Relaxed structures: MoAl2

Biaxial strain was applied to MoAl2 in the (001) plane. Positive strain is tensile. The atoms and the rest of the lattice relaxed, so that the only stress is the imposed one.

MoAl2 (P4/mmm), -1.5% biaxial strain in the (001) plane, relaxed in PBE:
{"group": "P4/mmm", "cell": {"a": 4.495, "c": 2.783}, "sites": [["Al", "2f", 0, 0.5, 0], ["Mo", "1b", 0, 0, 0.5]]}

MoAl2 (P4/mmm), -0.75% biaxial strain in the (001) plane, relaxed in PBE:
{"group": "P4/mmm", "cell": {"a": 4.529, "c": 2.771}, "sites": [["Al", "2f", 0, 0.5, 0], ["Mo", "1b", 0, 0, 0.5]]}

MoAl2 (P4/mmm), +0.75% biaxial strain in the (001) plane, relaxed in PBE:
{"group": "P4/mmm", "cell": {"a": 4.598, "c": 2.751}, "sites": [["Al", "2f", 0, 0.5, 0], ["Mo", "1b", 0, 0, 0.5]]}

MoAl2 (P4/mmm), +1.5% biaxial strain in the (001) plane, relaxed in PBE:
{"group": "P4/mmm", "cell": {"a": 4.632, "c": 2.742}, "sites": [["Al", "2f", 0, 0.5, 0], ["Mo", "1b", 0, 0, 0.5]]}

MoAl2 (P4/mmm), +1.5% biaxial strain in the (001) plane, other dimensions held, relaxed in PBE:
{"group": "P4/mmm", "cell": {"a": 4.632, "c": 2.76}, "sites": [["Al", "2f", 0, 0.5, 0], ["Mo", "1b", 0, 0, 0.5]]}
